Relaxed structures from a DFT study of Se on O's site in MgO (Fm-3m)

They can include metastable forms and reference structures, such as a clean host or a free molecule. Learned potentials proposed many of the starting structures, and made any amorphous part.

A periodic cell (Mg80O79Se, charge +1, atomic moments summing to 0.8 μB), relaxed in r2SCAN:
160
Lattice="-4.204 8.408 8.408 -8.408 8.408 -4.204 -4.204 -8.408 8.408" pbc="T T T"
O -6.303 6.229 -2.106
Mg -8.428 6.27 -2.108
O -8.42 8.396 -2.113
O -4.216 2.102 -0.006
Mg -2.143 2.103 -0.043
Mg -8.407 4.2 -0.006
O -6.31 4.193 0.006
Mg -4.212 4.201 0
O -8.401 6.305 -0.006
Mg -6.304 6.269 0.023
Mg -8.397 8.412 -0.009
O -10.51 2.099 2.028
Mg -6.308 0.003 2.11
O -4.212 -0.001 2.103
Mg -2.136 -0.022 2.095
Mg -8.387 2.099 2.069
O -6.308 2.103 2.106
Mg -4.223 2.104 2.097
O -2.177 2.106 2.093
Mg -10.509 4.229 2.067
O -8.413 4.199 2.103
Mg -6.312 4.202 2.109
O -4.219 4.209 2.104
O -10.502 6.314 2.093
Mg -8.408 6.306 2.102
O -6.313 6.298 2.11
Mg -10.504 8.411 2.094
O -8.402 8.414 2.1
Mg -6.306 8.384 2.136
O -10.508 10.51 2.097
Mg -8.428 10.513 2.135
Mg -10.508 12.61 2.092
Mg -10.549 2.071 3.949
O -2.098 -4.196 4.195
Mg -6.301 -2.098 4.21
O -4.198 -2.097 4.204
Mg -2.098 -2.096 4.198
O -10.511 -0.052 4.152
Mg -8.405 -0.014 4.201
O -6.301 0.005 4.211
Mg -4.201 -0.002 4.203
O -2.096 0.008 4.193
O -8.403 2.095 4.203
Mg -6.273 2.099 4.19
O -4.204 2.102 4.203
Mg -2.134 2.105 4.217
O -10.519 4.222 4.188
Mg -8.418 4.2 4.212
O -6.312 4.196 4.214
Mg -4.206 4.206 4.204
O -2.107 4.199 4.196
O -12.608 6.315 4.203
Mg -10.512 6.343 4.18
O -8.414 6.308 4.21
Mg -6.309 6.301 4.209
O -4.21 6.302 4.203
Mg -12.604 8.412 4.203
O -10.505 8.419 4.197
Mg -8.408 8.413 4.209
O -6.31 8.4 4.212
O -12.6 10.51 4.209
Mg -10.51 10.511 4.206
O -8.415 10.51 4.209
Mg -12.605 12.608 4.202
O -10.508 12.601 4.195
Mg -6.302 -4.205 6.303
O -4.197 -4.205 6.299
Mg -8.37 -2.142 6.306
O -6.286 -2.118 6.308
Mg -4.195 -2.105 6.303
Mg -10.475 -0.254 6.276
O -8.355 -0.052 6.308
Mg -6.265 -0.039 6.31
O -4.188 -0.005 6.303
Mg -12.867 2.137 6.261
Se -10.511 2.103 6.307
Mg -8.152 2.068 6.349
O -6.23 2.099 6.314
Mg -4.185 2.1 6.31
O -8.395 4.217 6.316
Mg -6.271 4.226 6.312
O -4.195 4.206 6.304
O -12.664 4.257 6.303
Mg -10.544 4.457 6.336
Mg -12.65 6.347 6.305
Mg -8.387 6.342 6.311
O -6.303 6.308 6.308
Mg -4.201 6.304 6.3
O -10.513 6.383 6.309
O -12.615 8.419 6.304
Mg -10.511 8.431 6.307
O -8.406 8.417 6.308
Mg -6.306 8.407 6.303
Mg -12.605 10.51 6.311
O -10.51 10.51 6.305
Mg -8.415 10.511 6.3
O -12.614 12.603 6.303
Mg -10.509 12.589 6.304
O -8.404 12.602 6.307
O -4.256 -6.306 8.354
O -6.318 -4.203 8.405
Mg -4.216 -4.194 8.4
O -8.412 -2.11 8.408
Mg -6.306 -2.102 8.408
O -10.501 -0.018 8.424
Mg -8.395 -0.01 8.415
O -6.293 0 8.41
O -12.616 2.11 8.408
Mg -6.265 2.102 8.45
Mg -12.614 4.218 8.41
Mg -8.401 4.213 8.422
O -6.298 4.204 8.408
O -12.613 6.317 8.407
Mg -10.511 6.347 8.447
O -8.408 6.314 8.409
Mg -6.306 6.306 8.408
O -4.204 6.298 8.407
Mg -12.612 8.412 8.404
O -10.511 8.42 8.416
Mg -8.414 8.412 8.409
O -6.314 8.408 8.407
Mg -4.21 8.399 8.394
O -12.604 10.51 8.403
Mg -10.509 10.51 8.405
O -8.356 2.102 8.461
O -10.508 4.257 8.46
Mg -10.47 2.134 8.661
Mg -6.347 -4.164 10.505
Mg -8.417 -2.098 10.512
O -6.326 -2.086 10.507
O -8.415 0.001 10.516
Mg -6.31 0.001 10.512
Mg -8.371 2.103 10.548
O -6.29 2.103 10.526
O -12.611 4.201 10.513
Mg -10.511 4.245 10.548
O -8.407 4.208 10.521
Mg -6.305 4.205 10.512
O -14.712 6.288 10.49
Mg -12.612 6.306 10.51
O -10.512 6.325 10.529
Mg -8.41 6.309 10.515
O -6.308 6.304 10.507
Mg -14.713 8.367 10.471
O -12.612 8.412 10.506
O -10.509 2.106 10.583
Mg -6.31 -2.106 12.605
Mg -8.411 -0.007 12.611
O -6.307 -0.006 12.603
Mg -10.517 2.103 12.626
O -8.408 2.102 12.612
Mg -6.298 2.101 12.598
Mg -12.611 4.2 12.615
O -10.508 4.211 12.62
Mg -8.405 4.211 12.612
Mg -14.713 6.266 12.572
O -12.611 6.295 12.612
O -8.409 -0.004 14.703
O -10.525 2.102 14.697
Mg -8.444 2.101 14.676

A periodic cell (Mg80O79Se, charge +3, atomic moments summing to 2.5 μB), relaxed in r2SCAN:
160
Lattice="-4.204 8.408 8.408 -8.408 8.408 -4.204 -4.204 -8.408 8.408" pbc="T T T"
O -4.195 4.19 -2.094
Mg -8.436 6.247 -2.105
O -6.306 6.214 -2.102
O -8.406 8.409 -2.101
O -4.219 2.102 0
Mg -2.159 2.102 -0.025
Mg -8.411 4.196 -0.013
O -6.314 4.19 0.009
Mg -4.217 4.196 0.003
Mg -6.308 6.246 0.028
O -8.402 6.307 -0.008
Mg -8.42 8.392 0.013
O -10.509 2.102 2.012
Mg -8.382 2.102 2.045
Mg -10.507 4.233 2.044
Mg -6.308 0.004 2.105
O -4.222 -0.007 2.104
Mg -2.16 -0.029 2.099
O -6.316 2.102 2.108
Mg -4.233 2.102 2.098
O -2.191 2.102 2.101
O -8.416 4.199 2.102
Mg -6.308 4.201 2.105
O -4.222 4.212 2.104
O -10.502 6.307 2.099
Mg -8.408 6.306 2.102
O -6.313 6.305 2.105
Mg -10.508 8.411 2.099
O -8.4 8.413 2.101
O -10.5 10.51 2.096
Mg -10.508 12.609 2.099
Mg -6.31 8.379 2.16
Mg -8.435 10.51 2.159
Mg -10.505 2.101 3.914
Mg -6.302 -2.102 4.213
O -4.204 -2.102 4.204
Mg -2.106 -2.101 4.196
O -10.509 0.002 4.208
Mg -8.396 -0.016 4.191
O -6.312 0.004 4.215
Mg -4.204 -0.005 4.204
O -2.096 0.004 4.193
O -12.604 2.102 4.21
O -8.41 2.102 4.209
Mg -6.255 2.102 4.18
O -4.204 2.102 4.204
Mg -2.153 2.102 4.228
O -10.509 4.202 4.209
Mg -8.396 4.22 4.191
O -6.312 4.2 4.215
Mg -4.204 4.209 4.204
O -12.604 6.306 4.209
O -8.413 6.306 4.213
Mg -6.302 6.306 4.212
O -4.204 6.306 4.204
Mg -10.507 6.366 4.176
Mg -12.599 8.417 4.201
O -10.502 8.423 4.195
Mg -8.405 8.416 4.217
O -6.303 8.4 4.223
O -12.597 10.51 4.204
Mg -10.509 10.51 4.212
O -8.408 10.51 4.219
Mg -12.599 12.603 4.201
O -10.502 12.598 4.195
O -12.604 14.715 4.209
Mg -6.302 -4.207 6.31
O -4.192 -4.208 6.313
Mg -8.38 -2.161 6.309
O -6.302 -2.103 6.313
Mg -4.195 -2.102 6.303
Mg -10.51 -0.291 6.306
O -8.41 0.001 6.305
Mg -6.248 -0.029 6.309
O -4.186 -0.008 6.304
Mg -12.901 2.102 6.306
Se -10.51 2.102 6.306
Mg -8.119 2.102 6.306
O -6.217 2.102 6.307
Mg -4.175 2.102 6.311
O -12.61 4.204 6.307
O -8.41 4.204 6.305
Mg -6.248 4.233 6.309
O -4.186 4.212 6.304
Mg -10.51 4.495 6.306
O -6.302 6.307 6.314
Mg -4.195 6.306 6.303
Mg -12.641 6.365 6.303
O -10.51 6.399 6.306
Mg -8.38 6.365 6.309
O -12.621 8.423 6.297
Mg -10.51 8.445 6.306
O -8.399 8.422 6.314
Mg -6.303 8.411 6.31
Mg -12.604 10.51 6.304
O -10.51 10.51 6.306
Mg -8.416 10.51 6.307
O -12.621 12.598 6.297
Mg -10.51 12.576 6.306
O -6.305 -4.209 8.417
Mg -4.217 -4.189 8.398
O -8.417 -2.101 8.402
Mg -6.306 -2.102 8.408
O -10.511 0.003 8.403
Mg -8.395 -0.015 8.418
O -6.307 0.006 8.399
O -12.61 2.103 8.403
O -8.417 2.102 8.402
Mg -6.249 2.102 8.433
Mg -12.624 4.22 8.421
O -10.511 4.202 8.404
Mg -8.396 4.219 8.418
O -6.307 4.199 8.399
O -12.607 6.306 8.4
O -8.417 6.306 8.402
Mg -6.306 6.306 8.408
Mg -10.513 6.366 8.436
Mg -12.615 8.417 8.395
O -10.518 8.423 8.417
Mg -8.421 8.417 8.411
O -6.305 8.414 8.417
Mg -4.217 8.393 8.398
O -12.612 10.51 8.393
Mg -10.511 10.51 8.399
Mg -10.516 2.103 8.699
Mg -6.364 -4.174 10.507
Mg -8.417 -2.102 10.513
O -6.31 -2.101 10.503
O -8.42 0.005 10.504
Mg -6.309 0.003 10.506
O -6.313 2.102 10.499
O -12.604 4.199 10.51
O -8.42 4.2 10.504
Mg -6.309 4.201 10.507
O -14.706 6.305 10.507
Mg -12.612 6.306 10.51
O -10.518 6.307 10.513
Mg -8.417 6.307 10.513
O -6.31 6.305 10.503
Mg -14.71 8.379 10.452
O -12.62 8.413 10.51
O -10.512 2.102 10.601
Mg -8.384 2.102 10.561
Mg -10.514 4.234 10.568
O -6.3 -4.208 12.601
Mg -6.31 -2.102 12.604
Mg -8.408 -0.005 12.612
O -6.309 -0.008 12.594
Mg -10.515 2.102 12.642
O -8.408 2.102 12.612
Mg -6.301 2.102 12.582
Mg -12.609 4.196 12.625
O -10.507 4.212 12.631
Mg -8.408 4.21 12.612
O -6.309 4.212 12.594
Mg -14.711 6.246 12.584
O -12.617 6.307 12.621
O -8.396 0.004 14.721
O -10.503 2.102 14.725
Mg -8.432 2.102 14.663

A periodic cell (Mg39O38Se, charge +4), relaxed in HSE06:
78
Lattice="-6.306 4.204 6.306 -6.306 -6.306 4.204 6.306 4.204 6.306" pbc="T T T"
O -2.109 -2.158 2.144
O 0.06 -0.141 2.132
Mg -2.294 -0.213 2.26
Mg -4.174 -4.22 4.008
Mg -2.075 -2.156 4.245
Mg 0.02 -0.08 4.202
Mg -4.225 0.022 4.231
O -2.079 0.007 4.222
O -4.202 2.12 4.224
Mg -2.163 2.125 4.19
O 0.153 2.237 4.159
O -4.201 -2.168 4.308
Mg 2.313 2.146 4.465
Mg -7.105 -5.004 5.515
O -2.061 -2.13 6.321
Mg -3.994 -1.852 6.34
Mg -6.287 0.089 6.304
O -4.18 0.057 6.306
Mg -2.027 0.069 6.284
O 0.038 0.058 6.255
O -6.273 2.085 6.295
Mg -4.143 2.088 6.3
O -2.04 2.138 6.272
O 0.023 4.215 6.348
O -6.152 -2.15 6.441
Mg 0.038 2.137 6.402
O 2.164 2.142 6.377
Se -5.606 -3.803 6.709
O -2.09 0.011 8.342
Mg 0.015 -0.009 8.336
O -8.358 -2.099 8.4
O -4.146 -2.08 8.446
Mg -2.032 -2.072 8.409
Mg -8.393 -0.01 8.387
O -6.298 0.018 8.406
Mg -4.211 0.033 8.392
Mg -6.293 2.056 8.431
O -4.157 2.063 8.417
Mg -2.066 2.124 8.376
O 0.012 2.106 8.41
Mg 2.09 2.064 8.417
Mg -4.174 4.016 8.417
Mg 0.022 4.196 8.429
O -2.127 4.252 8.428
O 2.075 4.165 8.457
Mg -6.306 -1.938 8.588
Mg -2.289 0.137 10.292
O 0.055 0.001 10.36
Mg 0.017 2.089 10.434
Mg -8.395 -2.085 10.529
Mg -6.284 0.026 10.541
O -4.229 0.008 10.493
O -6.29 2.087 10.529
Mg -4.213 2.112 10.525
O -2.073 2.108 10.517
Mg -2.068 4.198 10.518
O 0.018 4.162 10.544
O -4.192 4.31 10.464
O -2.053 6.337 10.517
Mg 0.043 6.273 10.485
O -10.479 -2.065 10.553
Mg -4.181 -2.057 10.574
O -1.972 -1.994 10.631
O -8.435 -0.012 10.57
Mg 0.164 8.228 12.403
Mg -8.214 -0.003 12.63
O -6.253 -0.015 12.622
Mg -4.226 0.003 12.616
O -2.231 0.025 12.64
Mg -6.26 2.114 12.606
O -4.196 2.13 12.584
Mg -2.159 2.095 12.609
Mg -4.174 4.206 12.61
O -2.051 4.184 12.602
Mg -2.027 6.299 12.68
Mg -4.161 2.099 14.65
O -6.266 2.09 14.659
O -4.177 4.192 14.659

A periodic cell (Mg39O38Se, charge +3, net moment 3 μB), relaxed in HSE06:
78
Lattice="-6.306 4.204 6.306 -6.306 -6.306 4.204 6.306 4.204 6.306" pbc="T T T"
O -2.099 -2.113 2.121
Mg -2.144 -0.028 2.11
O 0.019 0.025 2.106
Mg -4.203 -4.212 3.902
O -4.203 -2.129 4.224
Mg -2.089 -2.097 4.201
Mg -4.203 0.049 4.175
O -2.105 0.008 4.204
Mg -0.011 0 4.204
O -4.203 2.124 4.217
Mg -2.144 2.114 4.233
O 0.018 2.109 4.181
Mg 2.103 2.115 4.503
Mg -6.614 -4.201 6.304
Se -4.203 -4.202 6.304
O -6.288 -2.121 6.299
O -2.119 -2.122 6.299
Mg -4.203 -1.798 6.291
Mg -6.331 0.047 6.293
Mg -2.074 0.047 6.293
O -0.001 0.015 6.284
O -4.203 0.084 6.294
O -6.308 2.124 6.318
Mg -4.203 2.093 6.289
O -2.098 2.125 6.317
Mg -0.024 2.116 6.35
O 0.006 4.205 6.309
O 4.201 4.205 6.309
O 2.103 2.116 6.385
Mg 2.103 4.233 6.351
O -8.411 -2.098 8.402
Mg -6.316 -2.099 8.409
O -4.203 -2.124 8.374
Mg -2.089 -2.099 8.409
Mg -8.381 -0.01 8.361
O -6.308 -0.018 8.393
Mg -4.203 0.014 8.422
O -2.098 -0.018 8.393
Mg -0.024 -0.01 8.361
O -4.203 2.023 8.417
Mg -6.331 2.059 8.418
Mg -2.075 2.059 8.418
O -0.001 2.091 8.427
Mg 2.103 2.12 8.395
Mg -4.202 3.905 8.42
O -2.118 4.228 8.412
Mg 0.045 4.176 8.416
O 2.103 4.193 8.425
O -10.509 -2.076 10.54
Mg -8.395 -2.1 10.506
Mg -0.011 -2.1 10.506
O -8.424 -0.002 10.53
Mg -6.261 -0.007 10.478
O -4.203 -0.017 10.494
Mg -2.144 -0.007 10.478
O 0.018 -0.002 10.529
O -6.301 2.099 10.507
Mg -4.203 2.057 10.536
O -2.105 2.099 10.507
Mg -0.01 2.107 10.507
O -4.203 4.236 10.487
Mg -2.089 4.204 10.51
O 0.005 4.212 10.51
O -2.118 6.312 10.487
Mg 0.045 6.318 10.539
Mg -8.097 0.002 12.611
O -6.213 0.002 12.611
Mg -4.203 0.002 12.61
O -2.192 0.002 12.611
Mg -6.262 2.135 12.601
O -4.203 2.118 12.592
Mg -2.145 2.135 12.601
Mg -4.203 4.19 12.622
O -2.099 4.219 12.59
Mg -2.075 6.32 12.656
O -4.203 4.195 14.632
O -6.301 2.106 14.707
Mg -4.203 2.078 14.666

A periodic cell (Mg39O38Se, charge +2, net moment 2 μB), relaxed in HSE06:
78
Lattice="-6.306 4.204 6.306 -6.306 -6.306 4.204 6.306 4.204 6.306" pbc="T T T"
O -2.112 -2.126 2.121
Mg -2.135 -0.039 2.109
O -0.033 -0.03 2.094
Mg -4.24 -4.25 3.92
O -4.204 -2.13 4.238
Mg -2.098 -2.1 4.22
Mg -4.204 0.037 4.183
O -2.107 0.012 4.204
Mg -0.001 0.003 4.185
O -4.203 2.108 4.2
Mg -2.135 2.114 4.22
O 0.027 2.109 4.171
Mg 2.141 2.153 4.486
Mg -6.59 -4.241 6.268
Se -4.203 -4.202 6.305
O -6.284 -2.125 6.303
O -2.066 -2.067 6.311
Mg -4.162 -1.817 6.345
Mg -6.324 0.033 6.294
Mg -2.065 0.039 6.295
O 0.013 0.029 6.284
O -4.203 0.085 6.296
O -6.305 2.105 6.317
Mg -4.203 2.101 6.279
O -2.089 2.118 6.308
Mg -0.012 2.116 6.339
O -4.21 4.179 6.272
O 0.001 4.205 6.315
O 4.197 4.202 6.317
O 2.106 2.114 6.387
O -8.407 -2.098 8.396
Mg -6.303 -2.102 8.408
O -4.196 -2.072 8.439
Mg -2.083 -2.091 8.416
Mg -8.393 -0.009 8.372
O -6.317 -0.012 8.403
Mg -4.203 0.006 8.432
O -2.101 0.002 8.394
Mg -0.03 -0.005 8.372
O -4.203 2.021 8.415
Mg -6.34 2.068 8.416
Mg -2.081 2.074 8.416
O -0.001 2.102 8.421
Mg 2.103 2.11 8.407
Mg -4.243 3.924 8.366
O -2.122 4.232 8.408
Mg 0.035 4.184 8.417
O 2.103 4.187 8.424
Mg -8.409 -2.097 10.507
Mg -4.199 -2.066 10.546
Mg -0.016 -2.109 10.499
O -8.432 -0.003 10.54
Mg -6.271 -0.007 10.491
O -4.203 -0.001 10.511
Mg -2.134 -0.007 10.475
O -0.027 -0.009 10.484
O -6.299 2.094 10.507
Mg -4.202 2.069 10.528
O -2.106 2.105 10.507
Mg -0.002 2.094 10.516
O -4.202 4.237 10.473
Mg -2.097 4.217 10.501
O 0.006 4.206 10.51
O -2.072 6.32 10.533
Mg 0.034 6.318 10.542
Mg -8.122 0.042 12.647
O -6.22 0.002 12.612
Mg -4.203 0.002 12.61
O -2.186 0.003 12.609
Mg -6.271 2.145 12.602
O -4.203 2.123 12.593
Mg -2.135 2.127 12.6
Mg -4.203 4.201 12.611
O -2.099 4.209 12.596
Mg -2.07 6.315 12.645
O -4.206 4.197 14.63
O -6.296 2.109 14.7
Mg -4.207 2.071 14.675

A periodic cell (Mg39O38Se, charge +1, net moment 1 μB), relaxed in HSE06:
78
Lattice="-6.306 4.204 6.306 -6.306 -6.306 4.204 6.306 4.204 6.306" pbc="T T T"
O -2.104 -2.113 2.122
Mg -2.123 -0.023 2.111
O -0.014 -0.007 2.1
Mg -4.252 -4.238 3.948
O -4.208 -2.096 4.197
Mg -2.107 -2.106 4.223
Mg -4.203 0.025 4.179
O -2.102 0.01 4.204
Mg 0.01 0.013 4.188
O -4.2 2.099 4.2
Mg -2.123 2.111 4.223
O 0.017 2.116 4.187
Mg 2.154 2.146 4.463
Mg -6.564 -4.172 6.258
Se -4.202 -4.198 6.309
O -6.354 -2.05 6.303
O -2.083 -2.086 6.311
Mg -4.229 -1.851 6.33
Mg -6.339 0.033 6.301
Mg -2.077 0.028 6.294
O 0.007 0.02 6.29
O -4.206 0.064 6.299
O -6.296 2.111 6.33
Mg -4.2 2.091 6.283
O -2.091 2.108 6.306
Mg -0.012 2.116 6.329
O -4.204 4.162 6.264
Mg -2.098 4.204 6.312
O 4.201 4.21 6.319
O 2.106 2.12 6.373
O -8.409 -2.098 8.407
Mg -6.305 -2.093 8.405
Mg -2.094 -2.096 8.411
Mg -8.391 -0.005 8.387
O -6.312 0.004 8.411
Mg -4.203 0.02 8.433
O -2.108 0.001 8.387
Mg -0.032 -0.004 8.374
O -4.198 2.047 8.417
Mg -6.327 2.084 8.423
Mg -2.065 2.079 8.416
O 0.015 2.088 8.412
Mg 2.106 2.119 8.403
Mg -4.174 3.961 8.387
O -2.049 4.162 8.414
Mg 0.032 4.17 8.414
O 2.106 4.203 8.413
O -4.2 -2.051 8.453
O -6.301 -2.096 10.514
Mg -4.202 -2.059 10.541
Mg -0.003 -2.098 10.51
O -8.422 -0.005 10.529
Mg -6.281 0.001 10.494
O -4.204 0.012 10.517
Mg -2.132 0.002 10.473
O -0.05 0.001 10.461
O -6.302 2.102 10.514
Mg -4.2 2.087 10.538
O -2.109 2.103 10.512
Mg -0.006 2.107 10.514
O -4.196 4.207 10.52
Mg -2.092 4.208 10.509
O 0.011 4.213 10.511
O -2.047 6.315 10.562
Mg 0.034 6.314 10.55
O -6.233 0.002 12.615
Mg -4.202 0.005 12.614
O -2.17 0.008 12.612
Mg -6.28 2.135 12.607
O -4.203 2.113 12.61
Mg -2.129 2.146 12.609
Mg -4.203 4.197 12.62
O -2.112 4.228 12.611
Mg -2.066 6.32 12.649
Mg -8.145 -0.023 12.662
O -6.298 2.106 14.705
Mg -4.202 2.068 14.686
O -4.204 4.195 14.651

A periodic cell (Mg39O38Se), relaxed in HSE06:
78
Lattice="-6.306 4.204 6.306 -6.306 -6.306 4.204 6.306 4.204 6.306" pbc="T T T"
O -2.11 -2.117 2.101
Mg -2.121 -0.027 2.106
O -0.051 -0.049 2.103
Mg -4.202 -4.207 3.985
Mg -6.303 -6.295 4.21
O -4.203 -2.05 4.153
Mg -2.103 -2.106 4.211
Mg -4.202 0.022 4.171
O -2.107 0.009 4.201
Mg 0.004 0.009 4.194
O -4.203 2.095 4.196
Mg -2.121 2.108 4.232
O -0.051 2.107 4.254
Mg 2.098 2.11 4.422
Mg -6.526 -4.2 6.302
Se -4.202 -4.202 6.306
O -6.358 -2.049 6.302
O -2.048 -2.049 6.302
Mg -4.203 -1.881 6.298
Mg -6.331 0.024 6.294
Mg -2.074 0.023 6.295
O 0.011 0.019 6.305
O -4.203 0.059 6.294
O -6.294 2.105 6.321
Mg -4.202 2.094 6.288
O -2.11 2.104 6.321
Mg -0.025 2.114 6.327
O -4.203 4.156 6.255
O 0.008 4.208 6.312
O 4.198 4.208 6.312
O 2.103 2.115 6.362
O -8.413 -2.102 8.399
Mg -6.301 -2.107 8.399
Mg -2.104 -2.11 8.399
Mg -8.381 -0.007 8.385
O -6.296 0.002 8.39
Mg -4.203 0.013 8.422
O -2.111 0.001 8.39
Mg -0.025 -0.008 8.386
O -4.202 2.048 8.417
Mg -6.33 2.084 8.415
Mg -2.075 2.084 8.416
O 0.011 2.088 8.407
Mg 2.104 2.12 8.398
Mg -4.203 3.989 8.408
O -2.048 4.155 8.409
Mg 0.022 4.177 8.412
O 2.103 4.213 8.397
O -4.203 -2.048 8.456
Mg -8.408 -2.092 10.515
Mg -4.203 -2.069 10.528
O -8.354 -0.001 10.457
Mg -6.284 -0.002 10.479
O -4.203 0.012 10.515
Mg -2.122 -0.002 10.479
O -0.053 0 10.458
O -6.298 2.097 10.51
Mg -4.203 2.086 10.539
O -2.109 2.097 10.51
Mg 0.002 2.098 10.516
Mg -2.104 4.214 10.499
O 0.009 4.213 10.507
Mg 0.021 6.313 10.538
O -4.203 4.158 10.559
O -2.048 6.31 10.56
Mg -8.186 0.002 12.61
O -6.242 0.002 12.611
Mg -4.203 0.003 12.611
O -2.164 0.003 12.611
Mg -6.284 2.134 12.606
O -4.203 2.098 12.62
Mg -2.122 2.134 12.605
Mg -4.203 4.19 12.62
O -2.111 4.223 12.61
Mg -2.075 6.318 12.631
O -6.298 2.103 14.706
Mg -4.202 2.073 14.693
O -4.203 4.195 14.656

A periodic cell (Mg39O38Se, charge +4), relaxed in DD-RSH-CAM:
78
Lattice="-6.306 4.204 6.306 -6.306 -6.306 4.204 6.306 4.204 6.306" pbc="T T T"
O -2.111 -2.159 2.144
O 0.053 -0.149 2.137
Mg -2.291 -0.215 2.264
Mg -4.18 -4.22 3.992
Mg -2.079 -2.163 4.247
Mg 0.02 -0.097 4.204
Mg -4.227 0.02 4.231
O -2.079 0.007 4.222
O -4.204 2.119 4.223
Mg -2.175 2.128 4.19
O 0.165 2.258 4.162
O -4.204 -2.17 4.308
Mg 2.319 2.148 4.478
Mg -7.1 -5.007 5.516
O -2.063 -2.133 6.318
Mg -3.99 -1.838 6.341
Mg -6.289 0.098 6.3
O -4.182 0.061 6.304
Mg -2.023 0.076 6.281
O 0.036 0.058 6.257
O -6.275 2.085 6.29
Mg -4.144 2.086 6.298
O -2.042 2.14 6.272
O 0.023 4.218 6.348
Mg 0.035 2.139 6.409
O 2.164 2.142 6.379
O -6.139 -2.149 6.459
Se -5.616 -3.781 6.733
O -2.088 0.015 8.341
Mg 0.012 -0.01 8.339
O -8.365 -2.096 8.399
Mg -2.032 -2.071 8.401
Mg -8.393 -0.009 8.383
O -6.298 0.022 8.407
Mg -4.209 0.033 8.391
Mg -6.295 2.057 8.433
O -4.158 2.059 8.416
Mg -2.068 2.124 8.375
O 0.014 2.108 8.406
Mg 2.093 2.064 8.41
Mg -4.18 3.999 8.419
O -2.128 4.249 8.427
Mg 0.029 4.195 8.425
O -4.134 -2.072 8.454
O 2.08 4.162 8.456
Mg -6.309 -1.929 8.594
Mg -2.285 0.133 10.289
O 0.049 -0.001 10.354
Mg 0.019 2.088 10.418
Mg -8.402 -2.082 10.53
Mg -6.278 0.027 10.544
O -4.224 0.01 10.494
O -6.289 2.081 10.533
Mg -4.213 2.105 10.527
O -2.072 2.103 10.516
Mg -2.068 4.193 10.517
O 0.019 4.162 10.541
O -4.193 4.306 10.466
O -2.055 6.336 10.516
Mg 0.044 6.272 10.482
O -10.488 -2.067 10.551
Mg -4.18 -2.054 10.572
O -1.966 -1.991 10.636
O -8.438 -0.012 10.573
Mg 0.16 8.223 12.397
Mg -8.195 -0.008 12.629
O -6.246 -0.018 12.621
Mg -4.218 0.001 12.616
O -2.227 0.024 12.641
Mg -6.26 2.112 12.608
O -4.198 2.13 12.584
Mg -2.17 2.095 12.609
Mg -4.178 4.206 12.609
O -2.05 4.185 12.601
Mg -2.026 6.298 12.682
Mg -4.165 2.1 14.646
O -6.267 2.088 14.658
O -4.178 4.194 14.654

A periodic cell (Mg39O38Se, charge +3, net moment 3 μB), relaxed in DD-RSH-CAM:
78
Lattice="-6.306 4.204 6.306 -6.306 -6.306 4.204 6.306 4.204 6.306" pbc="T T T"
O -2.098 -2.113 2.121
Mg -2.147 -0.03 2.114
O 0.026 0.032 2.106
Mg -4.203 -4.213 3.88
O -4.203 -2.137 4.232
Mg -2.092 -2.101 4.206
O -2.107 0.011 4.205
Mg -0.008 0.003 4.199
Mg -4.203 0.055 4.176
O -4.203 2.128 4.218
Mg -2.147 2.118 4.235
O 0.026 2.11 4.173
Mg 2.103 2.116 4.525
Mg -6.637 -4.201 6.304
Se -4.203 -4.202 6.305
O -6.28 -2.129 6.299
O -2.126 -2.129 6.299
Mg -4.203 -1.776 6.291
O -0.002 0.016 6.284
Mg -6.334 0.051 6.29
O -4.203 0.093 6.293
Mg -2.072 0.051 6.29
O -6.308 2.124 6.318
Mg -4.203 2.094 6.289
O -2.097 2.125 6.318
O 0.007 4.204 6.313
O 4.199 4.204 6.313
Mg -0.027 2.119 6.353
O 2.103 2.116 6.395
Mg 2.103 4.232 6.357
O -8.413 -2.097 8.398
Mg -6.314 -2.103 8.406
O -4.203 -2.13 8.368
Mg -2.092 -2.103 8.405
Mg -8.378 -0.012 8.358
O -6.309 -0.018 8.393
Mg -4.203 0.013 8.422
O -2.097 -0.018 8.393
Mg -0.027 -0.012 8.358
O -4.203 2.014 8.418
Mg -6.334 2.056 8.421
Mg -2.072 2.056 8.421
O -0.002 2.091 8.427
Mg 2.103 2.12 8.395
Mg -4.203 3.883 8.42
O -2.126 4.236 8.412
Mg 0.047 4.174 8.42
O 2.103 4.191 8.43
O -10.509 -2.069 10.547
Mg -8.398 -2.096 10.509
Mg -0.008 -2.096 10.51
O -8.432 -0.003 10.538
Mg -6.259 -0.012 10.476
O -4.203 -0.021 10.493
Mg -2.147 -0.012 10.476
O 0.026 -0.003 10.538
O -6.299 2.095 10.506
Mg -4.203 2.052 10.535
O -2.107 2.095 10.506
Mg -0.008 2.103 10.512
O -4.203 4.244 10.479
Mg -2.092 4.207 10.505
O 0.007 4.215 10.511
O -2.126 6.313 10.479
Mg 0.047 6.322 10.541
Mg -8.075 0.002 12.611
O -6.204 0.002 12.611
Mg -4.203 0.002 12.61
O -2.202 0.002 12.611
Mg -6.259 2.137 12.597
O -4.203 2.12 12.587
Mg -2.147 2.137 12.597
Mg -4.203 4.19 12.622
O -2.098 4.22 12.59
Mg -2.072 6.323 12.659
O -4.203 4.195 14.622
O -6.298 2.107 14.704
Mg -4.203 2.078 14.66
